Relaxed structures: SrCuSF

In SrCuSF, every F atom was replaced by Cl or Br. Each began in the structure of SrCuSF, and the atoms and the lattice relaxed within its symmetry.

SrCuSF (P4/nmm), relaxed in HSE06 (VASP):
{"group": "P4/nmm", "origin": 2, "cell": {"a": 3.963, "c": 8.697}, "sites": [["Cu", "2a", 0.25, 0.75, 0], ["F", "2b", 0.25, 0.75, 0.5], ["S", "2c", 0.25, 0.25, 0.1614], ["Sr", "2c", 0.25, 0.25, 0.6687]]}

SrCuSF (P4/nmm), relaxed in PBEsol (Quantum ESPRESSO):
{"group": "P4/nmm", "origin": 2, "cell": {"a": 3.897, "c": 8.54}, "sites": [["Cu", "2a", 0.25, 0.75, 0], ["F", "2b", 0.25, 0.75, 0.5], ["S", "2c", 0.25, 0.25, 0.1609], ["Sr", "2c", 0.25, 0.25, 0.6707]]}

SrCuSF (P4/nmm), relaxed in OFR2 (VASP):
{"group": "P4/nmm", "origin": 2, "cell": {"a": 3.912, "c": 8.576}, "sites": [["Cu", "2a", 0.25, 0.75, 0], ["F", "2b", 0.25, 0.75, 0.5], ["S", "2c", 0.25, 0.25, 0.1617], ["Sr", "2c", 0.25, 0.25, 0.6705]]}

SrCuSCl (P4/nmm), unstable to distortion according to a learned potential, relaxed in PBEsol (Quantum ESPRESSO):
{"group": "P4/nmm", "origin": 2, "cell": {"a": 4.306, "c": 8.666}, "sites": [["Cl", "2b", 0.25, 0.75, 0.5], ["Cu", "2a", 0.25, 0.75, 0], ["S", "2c", 0.25, 0.25, 0.1309], ["Sr", "2c", 0.25, 0.25, 0.7143]]}

SrCuSCl (P4/nmm), unstable to distortion according to a learned potential, relaxed in r2SCAN (VASP):
{"group": "P4/nmm", "origin": 2, "cell": {"a": 4.394, "c": 8.727}, "sites": [["Cl", "2b", 0.25, 0.75, 0.5], ["Cu", "2a", 0.25, 0.75, 0], ["S", "2c", 0.25, 0.25, 0.1263], ["Sr", "2c", 0.25, 0.25, 0.7145]]}

SrCuSCl (P4/nmm), unstable to distortion according to a learned potential, relaxed in OFR2 (VASP):
{"group": "P4/nmm", "origin": 2, "cell": {"a": 4.329, "c": 8.7}, "sites": [["Cl", "2b", 0.25, 0.75, 0.5], ["Cu", "2a", 0.25, 0.75, 0], ["S", "2c", 0.25, 0.25, 0.1307], ["Sr", "2c", 0.25, 0.25, 0.7142]]}

SrCuSBr (P4/nmm), unstable to distortion according to a learned potential, relaxed in PBEsol (Quantum ESPRESSO):
{"group": "P4/nmm", "origin": 2, "cell": {"a": 4.612, "c": 8.407}, "sites": [["Br", "2b", 0.25, 0.75, 0.5], ["Cu", "2a", 0.25, 0.75, 0], ["S", "2c", 0.25, 0.25, 0.0985], ["Sr", "2c", 0.25, 0.25, 0.7289]]}

SrCuSBr (P4/nmm), unstable to distortion according to a learned potential, relaxed in r2SCAN (VASP):
{"group": "P4/nmm", "origin": 2, "cell": {"a": 4.692, "c": 8.507}, "sites": [["Br", "2b", 0.25, 0.75, 0.5], ["Cu", "2a", 0.25, 0.75, 0], ["S", "2c", 0.25, 0.25, 0.0963], ["Sr", "2c", 0.25, 0.25, 0.7284]]}

SrCuSBr (P4/nmm), unstable to distortion according to a learned potential, relaxed in OFR2 (VASP):
{"group": "P4/nmm", "origin": 2, "cell": {"a": 4.634, "c": 8.42}, "sites": [["Br", "2b", 0.25, 0.75, 0.5], ["Cu", "2a", 0.25, 0.75, 0], ["S", "2c", 0.25, 0.25, 0.0991], ["Sr", "2c", 0.25, 0.25, 0.7286]]}
